Relaxed structures: Sc4IrPt2Zn

One point defect at a time was put into Sc4IrPt2Zn: Zn vacancy; Sc-on-Pt antisite. The perfect cell has 32 atoms. Its lattice was held, and the atoms relaxed.

Sc4IrPt2Zn (R-3m), relaxed in r2SCAN+SOC:
{"group": "R-3m", "cell": {"a": 4.62, "c": 22.74}, "sites": [["Ir", "3a", 0, 0, 0], ["Pt", "6c", 0, 0, 0.2494], ["Sc", "6c", 0, 0, 0.1225], ["Sc", "6c", 0, 0, 0.3728], ["Zn", "3b", 0, 0, 0.5]]}

A neutral Zn vacancy in Sc4IrPt2Zn (R-3m), 32-atom cell, relaxed in r2SCAN:
{"group": "R-3m", "cell": {"a": 9.246, "c": 22.76}, "sites": [["Ir", "3b", 0, 0, 0.5], ["Ir", "9d", 0, 0.5, 0.5], ["Pt", "6c", 0, 0, 0.2521], ["Pt", "18h", 0.0016, 0.5008, 0.2502], ["Sc", "6c", 0, 0, 0.1262], ["Sc", "6c", 0, 0, 0.3773], ["Sc", "18h", 0.0014, 0.5007, 0.873], ["Sc", "18h", 0.0085, 0.5043, 0.6233], ["Zn", "9e", 0, 0.5, 0]]}

A neutral Zn vacancy in Sc4IrPt2Zn (R-3m), 32-atom cell, relaxed in PBEsol:
{"group": "R-3m", "cell": {"a": 9.178, "c": 22.585}, "sites": [["Ir", "3b", 0, 0, 0.5], ["Ir", "9d", 0, 0.5, 0.5], ["Pt", "6c", 0, 0, 0.2514], ["Pt", "18h", 0.0023, 0.5011, 0.2497], ["Sc", "6c", 0, 0, 0.1259], ["Sc", "6c", 0, 0, 0.3771], ["Sc", "18h", 0.0016, 0.5008, 0.8733], ["Sc", "18h", 0.0088, 0.5044, 0.6234], ["Zn", "9e", 0, 0.5, 0]]}

A neutral Zn vacancy in Sc4IrPt2Zn (R-3m), 32-atom cell, relaxed in r2SCAN+SOC:
{"group": "R-3m", "cell": {"a": 9.24, "c": 22.74}, "sites": [["Ir", "3a", 0, 0, 0], ["Ir", "9e", 0, 0.5, 0], ["Pt", "6c", 0, 0, 0.2486], ["Pt", "18h", 0.0019, 0.5009, 0.7499], ["Sc", "6c", 0, 0, 0.1229], ["Sc", "6c", 0, 0, 0.3741], ["Sc", "18h", 0.0014, 0.5007, 0.3732], ["Sc", "18h", 0.0085, 0.5043, 0.1234], ["Zn", "9d", 0, 0.5, 0.5]]}

A neutral Sc-on-Pt antisite in Sc4IrPt2Zn (R-3m), 32-atom cell, relaxed in r2SCAN:
{"group": "R3m", "cell": {"a": 9.246, "c": 22.76}, "sites": [["Ir", "3a", 0, 0, 0.4997], ["Ir", "9b", 0.1719, 0.3439, 0.8366], ["Pt", "3a", 0, 0, 0.7541], ["Pt", "9b", 0.0001, 0.5001, 0.7487], ["Pt", "9b", 0.0023, 0.5012, 0.2525], ["Sc", "3a", 0, 0, 0.1197], ["Sc", "3a", 0, 0, 0.242], ["Sc", "3a", 0, 0, 0.3798], ["Sc", "3a", 0, 0, 0.6261], ["Sc", "3a", 0, 0, 0.8737], ["Sc", "9b", 0.0075, 0.5037, 0.3784], ["Sc", "9b", 0.0119, 0.5059, 0.6248], ["Sc", "9b", 0.1681, 0.3363, 0.4601], ["Sc", "9b", 0.1738, 0.3475, 0.2049], ["Zn", "3a", 0, 0, 0.0002], ["Zn", "9b", 0.0158, 0.5079, 0.9956]]}

A neutral Sc-on-Pt antisite in Sc4IrPt2Zn (R-3m), 32-atom cell, relaxed in PBEsol:
{"group": "R3m", "cell": {"a": 9.178, "c": 22.585}, "sites": [["Ir", "3a", 0, 0, 0.9998], ["Ir", "9b", 0.1697, 0.3395, 0.3356], ["Pt", "3a", 0, 0, 0.2537], ["Pt", "9b", 0.0018, 0.5009, 0.2487], ["Pt", "9b", 0.004, 0.502, 0.7518], ["Sc", "3a", 0, 0, 0.1257], ["Sc", "3a", 0, 0, 0.374], ["Sc", "3a", 0, 0, 0.6218], ["Sc", "3a", 0, 0, 0.7451], ["Sc", "3a", 0, 0, 0.8801], ["Sc", "9b", 0.0069, 0.5035, 0.8783], ["Sc", "9b", 0.0126, 0.5063, 0.1244], ["Sc", "9b", 0.168, 0.3361, 0.96], ["Sc", "9b", 0.1724, 0.3448, 0.7048], ["Zn", "3a", 0, 0, 0.5019], ["Zn", "9b", 0.0158, 0.5079, 0.4957]]}

A neutral Sc-on-Pt antisite in Sc4IrPt2Zn (R-3m), 32-atom cell, relaxed in r2SCAN+SOC:
{"group": "R3m", "cell": {"a": 9.24, "c": 22.74}, "sites": [["Ir", "3a", 0, 0, 0.4998], ["Ir", "9b", 0.1718, 0.3436, 0.8366], ["Pt", "3a", 0, 0, 0.7545], ["Pt", "9b", 0, 0.5, 0.7491], ["Pt", "9b", 0.0021, 0.501, 0.2521], ["Sc", "3a", 0, 0, 0.1194], ["Sc", "3a", 0, 0, 0.2416], ["Sc", "3a", 0, 0, 0.3796], ["Sc", "3a", 0, 0, 0.6263], ["Sc", "3a", 0, 0, 0.8739], ["Sc", "9b", 0.0077, 0.5038, 0.3783], ["Sc", "9b", 0.0119, 0.506, 0.625], ["Sc", "9b", 0.1682, 0.3363, 0.4599], ["Sc", "9b", 0.1737, 0.3475, 0.205], ["Zn", "3a", 0, 0, 0.0002], ["Zn", "9b", 0.0159, 0.5079, 0.9956]]}
